Relaxed structures: NbWSSe3

In NbWSSe3, one Se atom in 12 (site 1 of 3) was replaced by As, I or Bi. All runs used one cell of 24 atoms, in which the atoms and the lattice relaxed.

NbWSSe3 (P3m1), relaxed in PBE+D3(BJ) (VASP):
{"group": "P3m1", "cell": {"a": 3.321, "c": 12.459}, "sites": [["Nb", "1c", "2/3", "1/3", 0.7417], ["S", "1b", "1/3", "2/3", 0.6187], ["Se", "1b", "1/3", "2/3", 0.8812], ["Se", "1c", "2/3", "1/3", 0.1188], ["Se", "1c", "2/3", "1/3", 0.3868], ["W", "1b", "1/3", "2/3", 0.2528]]}

As substituting for Se (site 1 of 3) in NbWSSe3 (P3m1), 1 in 12, relaxed in PBE+D3(BJ) (VASP):
{"group": "P3m1", "cell": {"a": 6.623, "c": 12.455}, "sites": [["As", "1a", 0, 0, 0.892], ["Nb", "1c", "2/3", "1/3", 0.7415], ["Nb", "3d", 0.1617, 0.3234, 0.7411], ["S", "1a", 0, 0, 0.6145], ["S", "3d", 0.0035, 0.5017, 0.6197], ["Se", "1c", "2/3", "1/3", 0.1179], ["Se", "1c", "2/3", "1/3", 0.3866], ["Se", "3d", 0.1662, 0.3323, 0.118], ["Se", "3d", 0.1669, 0.3337, 0.3866], ["Se", "3d", 0.5003, 0.0007, 0.8808], ["W", "1a", 0, 0, 0.2526], ["W", "3d", 0.5, 0.0001, 0.2521]]}

I substituting for Se (site 1 of 3) in NbWSSe3 (P3m1), 1 in 12, relaxed in PBE+D3(BJ) (VASP):
{"group": "P3m1", "cell": {"a": 6.667, "c": 12.646}, "sites": [["I", "1a", 0, 0, 0.8904], ["Nb", "1c", "2/3", "1/3", 0.7373], ["Nb", "3d", 0.1748, 0.3495, 0.7365], ["S", "1a", 0, 0, 0.6242], ["S", "3d", 0.5014, 0.0028, 0.6146], ["Se", "1c", "2/3", "1/3", 0.1233], ["Se", "1c", "2/3", "1/3", 0.3875], ["Se", "3d", 0.1663, 0.3327, 0.3873], ["Se", "3d", 0.1675, 0.335, 0.124], ["Se", "3d", 0.5004, 0.0007, 0.8758], ["W", "1a", 0, 0, 0.2551], ["W", "3d", 0.5003, 0.0006, 0.2558]]}

Bi substituting for Se (site 1 of 3) in NbWSSe3 (P3m1), 1 in 12, relaxed in PBE+D3(BJ) (VASP):
{"group": "P3m1", "cell": {"a": 6.566, "c": 12.937}, "sites": [["Bi", "1a", 0, 0, 0.9158], ["Nb", "1c", "2/3", "1/3", 0.7332], ["Nb", "3d", 0.1623, 0.3246, 0.7294], ["S", "1a", 0, 0, 0.6077], ["S", "3d", 0.0047, 0.5024, 0.6133], ["Se", "1c", "2/3", "1/3", 0.127], ["Se", "1c", "2/3", "1/3", 0.3898], ["Se", "3d", 0.1665, 0.333, 0.3887], ["Se", "3d", 0.1679, 0.3358, 0.1287], ["Se", "3d", 0.5018, 0.0035, 0.8704], ["W", "1a", 0, 0, 0.2581], ["W", "3d", 0.501, 0.0019, 0.2589]]}
